Relaxed structures: TaMo3C2N2

Films of TaMo3C2N2 with (11-20) faces were cut to different thicknesses. Each has the bulk's composition, and bare surfaces. Indices refer to the conventional cell of the ordered crystal (P-6m2). The in-plane lattice was held at the bulk's, and all atoms relaxed.

TaMo3C2N2 (P-6m2), relaxed in r2SCAN:
{"group": "P-6m2", "cell": {"a": 2.906, "c": 11.384}, "sites": [["C", "2i", "2/3", "1/3", 0.377], ["Mo", "1b", 0, 0, 0.5], ["Mo", "2g", 0, 0, 0.2528], ["N", "2h", "1/3", "2/3", 0.1234], ["Ta", "1a", 0, 0, 0]]}

TaMo3C2N2 (P-6m2), relaxed in PBEsol:
{"group": "P-6m2", "cell": {"a": 2.886, "c": 11.339}, "sites": [["C", "2i", "2/3", "1/3", 0.3771], ["Mo", "1b", 0, 0, 0.5], ["Mo", "2g", 0, 0, 0.2526], ["N", "2h", "1/3", "2/3", 0.1238], ["Ta", "1a", 0, 0, 0]]}

TaMo3C2N2 (P-6m2), relaxed in r2SCAN+SOC:
{"group": "P-6m2", "cell": {"a": 2.905, "c": 11.383}, "sites": [["C", "2i", "2/3", "1/3", 0.377], ["Mo", "1b", 0, 0, 0.5], ["Mo", "2g", 0, 0, 0.2528], ["N", "2h", "1/3", "2/3", 0.1233], ["Ta", "1a", 0, 0, 0]]}

The (11-20) surface of TaMo3C2N2 (P-6m2), 4.3 Å film, relaxed in r2SCAN:
24
Lattice="11.384 0 0 0 5.0328 0 0 0 15.8865" pbc="T T F"
N 1.428 0.978 6.559
N 9.956 0.978 6.559
Ta 0 2.369 6.551
Mo 5.692 2.697 6.608
C 4.212 4.091 6.629
C 7.172 4.091 6.629
Mo 2.891 2.449 6.678
Mo 8.493 2.449 6.678
Ta 0 0.047 7.943
Mo 5.692 0.008 7.943
C 4.298 1.652 7.943
C 7.086 1.652 7.943
N 1.372 3.401 7.943
N 10.012 3.401 7.943
Mo 2.859 5.014 7.943
Mo 8.525 5.014 7.943
Mo 2.891 2.449 9.209
Mo 8.493 2.449 9.209
N 1.428 0.978 9.328
N 9.956 0.978 9.328
Ta 0 2.369 9.335
Mo 5.692 2.697 9.278
C 4.212 4.091 9.258
C 7.172 4.091 9.258

The (11-20) surface of TaMo3C2N2 (P-6m2), 4.3 Å film, relaxed in PBEsol:
24
Lattice="11.3393 0 0 0 4.9992 0 0 0 15.8865" pbc="T T F"
N 1.43 0.959 6.577
N 9.91 0.959 6.577
Ta 0 2.359 6.553
Mo 5.67 2.668 6.609
C 4.207 4.058 6.644
C 7.133 4.058 6.644
Mo 2.861 2.447 6.677
Mo 8.478 2.447 6.677
Ta 0 0.029 7.943
Mo 2.835 0.001 7.943
Mo 5.67 0.012 7.943
Mo 8.504 0.001 7.943
C 4.276 1.654 7.943
C 7.063 1.654 7.943
N 1.382 3.364 7.943
N 9.957 3.364 7.943
Mo 2.861 2.447 9.209
Mo 8.478 2.447 9.209
C 4.207 4.058 9.243
C 7.133 4.058 9.243
N 1.43 0.959 9.309
N 9.91 0.959 9.309
Ta 0 2.359 9.333
Mo 5.67 2.668 9.278

The (11-20) surface of TaMo3C2N2 (P-6m2), 4.3 Å film, relaxed in r2SCAN+SOC:
24
Lattice="11.3829 0 0 0 5.0323 0 0 0 15.8865" pbc="T T F"
N 1.427 0.977 6.56
N 9.956 0.977 6.56
Ta 0 2.368 6.551
Mo 5.691 2.698 6.608
C 4.213 4.091 6.629
C 7.17 4.091 6.629
Mo 2.889 2.45 6.678
Mo 8.494 2.45 6.678
Ta 0 0.044 7.943
Mo 5.691 0.009 7.943
C 4.297 1.653 7.943
C 7.086 1.653 7.943
N 1.373 3.399 7.943
N 10.01 3.399 7.943
Mo 2.858 5.013 7.943
Mo 8.525 5.013 7.943
Mo 2.889 2.45 9.209
Mo 8.494 2.45 9.209
N 1.427 0.977 9.326
N 9.956 0.977 9.326
Ta 0 2.368 9.335
Mo 5.691 2.698 9.279
C 4.213 4.091 9.257
C 7.17 4.091 9.257

The (11-20) surface of TaMo3C2N2 (P-6m2), 5.8 Å film, relaxed in r2SCAN:
32
Lattice="11.384 0 0 0 5.0328 0 0 0 17.3297" pbc="T T F"
Ta 0 2.337 6.543
N 1.451 0.961 6.584
N 9.933 0.961 6.584
Mo 5.692 2.695 6.62
C 4.215 4.074 6.622
C 7.169 4.074 6.622
Mo 2.869 2.478 6.813
Mo 8.515 2.478 6.813
N 1.318 3.415 7.832
N 10.066 3.415 7.832
Mo 2.881 5.02 7.835
Mo 8.503 5.02 7.835
Ta 0 0.031 7.906
Mo 5.692 0.015 7.903
C 4.319 1.645 7.93
C 7.065 1.645 7.93
Ta 0 2.547 9.423
Mo 5.692 2.532 9.427
C 4.319 4.161 9.4
C 7.065 4.161 9.4
N 1.318 0.898 9.497
N 10.066 0.898 9.497
Mo 2.881 2.504 9.494
Mo 8.503 2.504 9.494
Mo 2.869 4.994 10.517
Mo 8.515 4.994 10.517
Mo 5.692 0.178 10.71
C 4.215 1.557 10.707
C 7.169 1.557 10.707
N 1.451 3.478 10.746
N 9.933 3.478 10.746
Ta 0 4.853 10.786

The (11-20) surface of TaMo3C2N2 (P-6m2), 5.8 Å film, relaxed in PBEsol:
32
Lattice="11.3393 0 0 0 4.9992 0 0 0 17.3297" pbc="T T F"
N 1.45 0.959 6.6
N 9.889 0.959 6.6
Ta 0 2.349 6.555
Mo 5.67 2.652 6.629
C 4.209 4.043 6.643
C 7.131 4.043 6.643
Mo 2.851 2.474 6.797
Mo 8.489 2.474 6.797
Ta 0 0.026 7.901
Mo 5.67 0.007 7.908
C 4.291 1.634 7.938
C 7.048 1.634 7.938
N 1.334 3.381 7.862
N 10.005 3.381 7.862
Mo 2.861 4.991 7.856
Mo 8.478 4.991 7.856
Ta 0 2.526 9.429
Mo 5.67 2.507 9.422
C 4.291 4.133 9.392
C 7.048 4.133 9.392
N 1.334 0.881 9.467
N 10.005 0.881 9.467
Mo 2.861 2.491 9.474
Mo 8.478 2.491 9.474
Mo 2.851 4.973 10.533
Mo 8.489 4.973 10.533
Mo 5.67 0.152 10.7
C 4.209 1.543 10.687
C 7.131 1.543 10.687
N 1.45 3.458 10.73
N 9.889 3.458 10.73
Ta 0 4.849 10.775

The (11-20) surface of TaMo3C2N2 (P-6m2), 5.8 Å film, relaxed in r2SCAN+SOC:
32
Lattice="11.3829 0 0 0 5.0323 0 0 0 17.3297" pbc="T T F"
Ta 0 2.338 6.543
N 1.45 0.962 6.585
N 9.933 0.962 6.585
Mo 5.691 2.694 6.619
C 4.215 4.073 6.623
C 7.168 4.073 6.623
Mo 2.868 2.478 6.812
Mo 8.515 2.478 6.812
N 1.318 3.414 7.833
N 10.065 3.414 7.833
Mo 2.881 5.019 7.836
Mo 8.502 5.019 7.836
Ta 0 0.031 7.906
Mo 5.691 0.014 7.904
C 4.319 1.645 7.93
C 7.064 1.645 7.93
Ta 0 2.547 9.424
Mo 5.691 2.53 9.426
C 4.319 4.161 9.4
C 7.064 4.161 9.4
N 1.318 0.898 9.497
N 10.065 0.898 9.497
Mo 2.881 2.503 9.494
Mo 8.502 2.503 9.494
Mo 2.868 4.994 10.518
Mo 8.515 4.994 10.518
Mo 5.691 0.178 10.711
C 4.215 1.557 10.707
C 7.168 1.557 10.707
N 1.45 3.478 10.745
N 9.933 3.478 10.745
Ta 0 4.854 10.787

The (11-20) surface of TaMo3C2N2 (P-6m2), 7.2 Å film, relaxed in r2SCAN:
40
Lattice="11.384 0 0 0 5.0328 0 0 0 18.773" pbc="T T F"
Ta 0 2.348 6.511
N 1.439 0.957 6.553
N 9.945 0.957 6.553
Mo 5.692 2.682 6.592
C 4.223 4.069 6.624
C 7.161 4.069 6.624
Mo 2.862 2.456 6.722
Mo 8.522 2.456 6.722
N 1.364 3.393 7.844
N 10.02 3.393 7.844
Mo 2.876 5.017 7.838
Mo 8.508 5.017 7.838
Ta 0 0.033 7.897
Mo 5.692 0.008 7.935
C 4.284 1.669 7.949
C 7.1 1.669 7.949
N 1.329 0.842 9.386
N 10.055 0.842 9.386
Ta 0 2.514 9.386
Mo 2.905 2.547 9.386
Mo 8.479 2.547 9.386
Mo 5.692 2.552 9.386
C 4.287 4.212 9.386
C 7.097 4.212 9.386
Mo 5.692 0.008 10.838
C 4.284 1.669 10.824
C 7.1 1.669 10.824
Ta 0 0.033 10.876
N 1.364 3.393 10.929
N 10.02 3.393 10.929
Mo 2.876 5.017 10.935
Mo 8.508 5.017 10.935
Mo 2.862 2.456 12.051
Mo 8.522 2.456 12.051
C 4.223 4.069 12.149
C 7.161 4.069 12.149
N 1.439 0.957 12.22
N 9.945 0.957 12.22
Mo 5.692 2.682 12.181
Ta 0 2.348 12.262

The (11-20) surface of TaMo3C2N2 (P-6m2), 7.2 Å film, relaxed in PBEsol:
40
Lattice="11.3393 0 0 0 4.9992 0 0 0 18.773" pbc="T T F"
Ta 0 2.353 6.524
N 1.44 0.951 6.582
N 9.899 0.951 6.582
Mo 5.67 2.647 6.606
Mo 2.844 2.45 6.729
Mo 8.496 2.45 6.729
C 4.215 4.035 6.657
C 7.124 4.035 6.657
Ta 0 0.028 7.895
Mo 5.67 0.01 7.94
N 1.369 3.363 7.868
N 9.971 3.363 7.868
Mo 2.855 4.995 7.879
Mo 8.484 4.995 7.879
C 4.268 1.66 7.958
C 7.071 1.66 7.958
N 1.337 0.83 9.386
N 10.002 0.83 9.386
Ta 0 2.493 9.386
Mo 2.883 2.523 9.386
Mo 5.67 2.534 9.386
Mo 8.456 2.523 9.386
C 4.273 4.18 9.386
C 7.066 4.18 9.386
Mo 5.67 0.01 10.833
C 4.268 1.66 10.815
C 7.071 1.66 10.815
Ta 0 0.028 10.878
N 1.369 3.363 10.905
N 9.971 3.363 10.905
Mo 2.855 4.995 10.894
Mo 8.484 4.995 10.894
Mo 2.844 2.45 12.044
Mo 8.496 2.45 12.044
C 4.215 4.035 12.116
C 7.124 4.035 12.116
N 1.44 0.951 12.191
N 9.899 0.951 12.191
Ta 0 2.353 12.249
Mo 5.67 2.647 12.167

The (11-20) surface of TaMo3C2N2 (P-6m2), 7.2 Å film, relaxed in r2SCAN+SOC:
40
Lattice="11.3829 0 0 0 5.0323 0 0 0 18.773" pbc="T T F"
Ta 0 2.349 6.513
N 1.438 0.957 6.555
N 9.945 0.957 6.555
Mo 5.691 2.682 6.591
C 4.222 4.069 6.623
C 7.161 4.069 6.623
Mo 2.861 2.457 6.721
Mo 8.522 2.457 6.721
N 1.364 3.392 7.846
N 10.019 3.392 7.846
Mo 2.875 5.016 7.836
Mo 8.508 5.016 7.836
Ta 0 0.033 7.898
Mo 5.691 0.008 7.934
C 4.283 1.669 7.947
C 7.1 1.669 7.947
N 1.33 0.842 9.386
N 10.053 0.842 9.386
Ta 0 2.513 9.386
Mo 2.903 2.549 9.386
Mo 8.48 2.549 9.386
Mo 5.691 2.551 9.386
C 4.286 4.211 9.386
C 7.097 4.211 9.386
Mo 5.691 0.008 10.839
C 4.283 1.669 10.826
C 7.1 1.669 10.826
Ta 0 0.033 10.875
N 1.364 3.392 10.927
N 10.019 3.392 10.927
Mo 2.875 5.016 10.937
Mo 8.508 5.016 10.937
Mo 2.861 2.457 12.052
Mo 8.522 2.457 12.052
N 1.438 0.957 12.218
N 9.945 0.957 12.218
Mo 5.691 2.682 12.182
C 4.222 4.069 12.15
C 7.161 4.069 12.15
Ta 0 2.349 12.26
